Relaxed structures: Sc4Ir2PdZn

In Sc4Ir2PdZn, one Zn atom in 4 was replaced by Ga or Ag. All runs used one cell of 32 atoms, in which the atoms and the lattice relaxed.

Sc4Ir2PdZn (R-3m), relaxed in r2SCAN:
{"group": "R-3m", "cell": {"a": 4.6, "c": 22.577}, "sites": [["Ir", "6c", 0, 0, 0.2488], ["Pd", "3a", 0, 0, 0], ["Sc", "6c", 0, 0, 0.1243], ["Sc", "6c", 0, 0, 0.3743], ["Zn", "3b", 0, 0, 0.5]]}

Sc4Ir2PdZn (R-3m), relaxed in PBEsol:
{"group": "R-3m", "cell": {"a": 4.565, "c": 22.41}, "sites": [["Ir", "6c", 0, 0, 0.2489], ["Pd", "3a", 0, 0, 0], ["Sc", "6c", 0, 0, 0.1243], ["Sc", "6c", 0, 0, 0.3743], ["Zn", "3b", 0, 0, 0.5]]}

Sc4Ir2PdZn (R-3m), relaxed in r2SCAN+SOC:
{"group": "R-3m", "cell": {"a": 4.599, "c": 22.571}, "sites": [["Ir", "6c", 0, 0, 0.2488], ["Pd", "3a", 0, 0, 0], ["Sc", "6c", 0, 0, 0.1244], ["Sc", "6c", 0, 0, 0.3744], ["Zn", "3b", 0, 0, 0.5]]}

Sc4Ir2PdZn (R-3m), relaxed in HSE06:
{"group": "R-3m", "cell": {"a": 4.602, "c": 22.589}, "sites": [["Ir", "6c", 0, 0, 0.2487], ["Pd", "3a", 0, 0, 0], ["Sc", "6c", 0, 0, 0.1242], ["Sc", "6c", 0, 0, 0.3742], ["Zn", "3b", 0, 0, 0.5]]}

Sc4Ir2PdZn (R-3m), relaxed in HSE12s:
{"group": "R-3m", "cell": {"a": 4.603, "c": 22.584}, "sites": [["Ir", "6c", 0, 0, 0.2486], ["Pd", "3a", 0, 0, 0], ["Sc", "6c", 0, 0, 0.1241], ["Sc", "6c", 0, 0, 0.374], ["Zn", "3b", 0, 0, 0.5]]}

Ga substituting for Zn in Sc4Ir2PdZn (R-3m), 1 in 4, relaxed in r2SCAN:
{"group": "R-3m", "cell": {"a": 9.206, "c": 22.592}, "sites": [["Ga", "3a", 0, 0, 0], ["Ir", "6c", 0, 0, 0.2512], ["Ir", "18h", 0.0003, 0.5002, 0.7488], ["Pd", "3b", 0, 0, 0.5], ["Pd", "9d", 0, 0.5, 0.5], ["Sc", "6c", 0, 0, 0.1262], ["Sc", "6c", 0, 0, 0.3759], ["Sc", "18h", 0.0005, 0.5002, 0.1257], ["Sc", "18h", 0.0016, 0.5008, 0.3759], ["Zn", "9e", 0, 0.5, 0]]}

Ga substituting for Zn in Sc4Ir2PdZn (R-3m), 1 in 4, relaxed in PBEsol:
{"group": "R-3m", "cell": {"a": 9.137, "c": 22.425}, "sites": [["Ga", "3a", 0, 0, 0], ["Ir", "6c", 0, 0, 0.2511], ["Ir", "18h", 0.0003, 0.5002, 0.7489], ["Pd", "3b", 0, 0, 0.5], ["Pd", "9d", 0, 0.5, 0.5], ["Sc", "6c", 0, 0, 0.1262], ["Sc", "6c", 0, 0, 0.3759], ["Sc", "18h", 0.0004, 0.5002, 0.1257], ["Sc", "18h", 0.0015, 0.5008, 0.3759], ["Zn", "9e", 0, 0.5, 0]]}

Ga substituting for Zn in Sc4Ir2PdZn (R-3m), 1 in 4, relaxed in r2SCAN+SOC:
{"group": "R-3m", "cell": {"a": 9.205, "c": 22.588}, "sites": [["Ga", "3a", 0, 0, 0], ["Ir", "6c", 0, 0, 0.2513], ["Ir", "18h", 0.0005, 0.5003, 0.7488], ["Pd", "3b", 0, 0, 0.5], ["Pd", "9d", 0, 0.5, 0.5], ["Sc", "6c", 0, 0, 0.1262], ["Sc", "6c", 0, 0, 0.3759], ["Sc", "18h", 0.0005, 0.5003, 0.1257], ["Sc", "18h", 0.0015, 0.5008, 0.3758], ["Zn", "9e", 0, 0.5, 0]]}

Ga substituting for Zn in Sc4Ir2PdZn (R-3m), 1 in 4, relaxed in HSE06:
{"group": "R-3m", "cell": {"a": 9.208, "c": 22.61}, "sites": [["Ga", "3a", 0, 0, 0], ["Ir", "6c", 0, 0, 0.2512], ["Ir", "18h", 0.0008, 0.5004, 0.7486], ["Pd", "3b", 0, 0, 0.5], ["Pd", "9d", 0, 0.5, 0.5], ["Sc", "6c", 0, 0, 0.1262], ["Sc", "6c", 0, 0, 0.3761], ["Sc", "18h", 0.0005, 0.5002, 0.1259], ["Sc", "18h", 0.0015, 0.5007, 0.376], ["Zn", "9e", 0, 0.5, 0]]}

Ga substituting for Zn in Sc4Ir2PdZn (R-3m), 1 in 4, relaxed in HSE12s:
{"group": "R-3m", "cell": {"a": 9.209, "c": 22.604}, "sites": [["Ga", "3a", 0, 0, 0], ["Ir", "6c", 0, 0, 0.2514], ["Ir", "18h", 0.0008, 0.5004, 0.7485], ["Pd", "3b", 0, 0, 0.5], ["Pd", "9d", 0, 0.5, 0.5], ["Sc", "6c", 0, 0, 0.1263], ["Sc", "6c", 0, 0, 0.3762], ["Sc", "18h", 0.0005, 0.5002, 0.126], ["Sc", "18h", 0.0014, 0.5007, 0.3761], ["Zn", "9e", 0, 0.5, 0]]}

Ag substituting for Zn in Sc4Ir2PdZn (R-3m), 1 in 4, relaxed in r2SCAN:
{"group": "R-3m", "cell": {"a": 9.216, "c": 22.603}, "sites": [["Ag", "3b", 0, 0, 0.5], ["Ir", "6c", 0, 0, 0.2491], ["Ir", "18h", 0.0018, 0.5009, 0.7511], ["Pd", "3a", 0, 0, 0], ["Pd", "9e", 0, 0.5, 0], ["Sc", "6c", 0, 0, 0.1243], ["Sc", "6c", 0, 0, 0.3737], ["Sc", "18h", 0.0008, 0.5004, 0.6258], ["Sc", "18h", 0.0018, 0.5009, 0.876], ["Zn", "9d", 0, 0.5, 0.5]]}

Ag substituting for Zn in Sc4Ir2PdZn (R-3m), 1 in 4, relaxed in PBEsol:
{"group": "R-3m", "cell": {"a": 9.145, "c": 22.436}, "sites": [["Ag", "3a", 0, 0, 0], ["Ir", "6c", 0, 0, 0.2508], ["Ir", "18h", 0.0016, 0.5008, 0.251], ["Pd", "3b", 0, 0, 0.5], ["Pd", "9d", 0, 0.5, 0.5], ["Sc", "6c", 0, 0, 0.1263], ["Sc", "6c", 0, 0, 0.3757], ["Sc", "18h", 0.0008, 0.5004, 0.1258], ["Sc", "18h", 0.0018, 0.5009, 0.376], ["Zn", "9e", 0, 0.5, 0]]}

Ag substituting for Zn in Sc4Ir2PdZn (R-3m), 1 in 4, relaxed in r2SCAN+SOC:
{"group": "R-3m", "cell": {"a": 9.214, "c": 22.598}, "sites": [["Ag", "3b", 0, 0, 0.5], ["Ir", "6c", 0, 0, 0.2491], ["Ir", "18h", 0.0017, 0.5009, 0.751], ["Pd", "3a", 0, 0, 0], ["Pd", "9e", 0, 0.5, 0], ["Sc", "6c", 0, 0, 0.1243], ["Sc", "6c", 0, 0, 0.3737], ["Sc", "18h", 0.0007, 0.5004, 0.6257], ["Sc", "18h", 0.0018, 0.5009, 0.876], ["Zn", "9d", 0, 0.5, 0.5]]}

Ag substituting for Zn in Sc4Ir2PdZn (R-3m), 1 in 4, relaxed in HSE06:
{"group": "R-3m", "cell": {"a": 9.221, "c": 22.607}, "sites": [["Ag", "3b", 0, 0, 0.5], ["Ir", "6c", 0, 0, 0.2491], ["Ir", "18h", 0.0021, 0.501, 0.7511], ["Pd", "3a", 0, 0, 0], ["Pd", "9e", 0, 0.5, 0], ["Sc", "6c", 0, 0, 0.1242], ["Sc", "6c", 0, 0, 0.3737], ["Sc", "18h", 0.0008, 0.5004, 0.6259], ["Sc", "18h", 0.0015, 0.5007, 0.8761], ["Zn", "9d", 0, 0.5, 0.5]]}

Ag substituting for Zn in Sc4Ir2PdZn (R-3m), 1 in 4, relaxed in HSE12s:
{"group": "R-3m", "cell": {"a": 9.222, "c": 22.605}, "sites": [["Ag", "3b", 0, 0, 0.5], ["Ir", "6c", 0, 0, 0.249], ["Ir", "18h", 0.0021, 0.501, 0.7512], ["Pd", "3a", 0, 0, 0], ["Pd", "9e", 0, 0.5, 0], ["Sc", "6c", 0, 0, 0.1241], ["Sc", "6c", 0, 0, 0.3736], ["Sc", "18h", 0.0007, 0.5004, 0.626], ["Sc", "18h", 0.0014, 0.5007, 0.8762], ["Zn", "9d", 0, 0.5, 0.5]]}
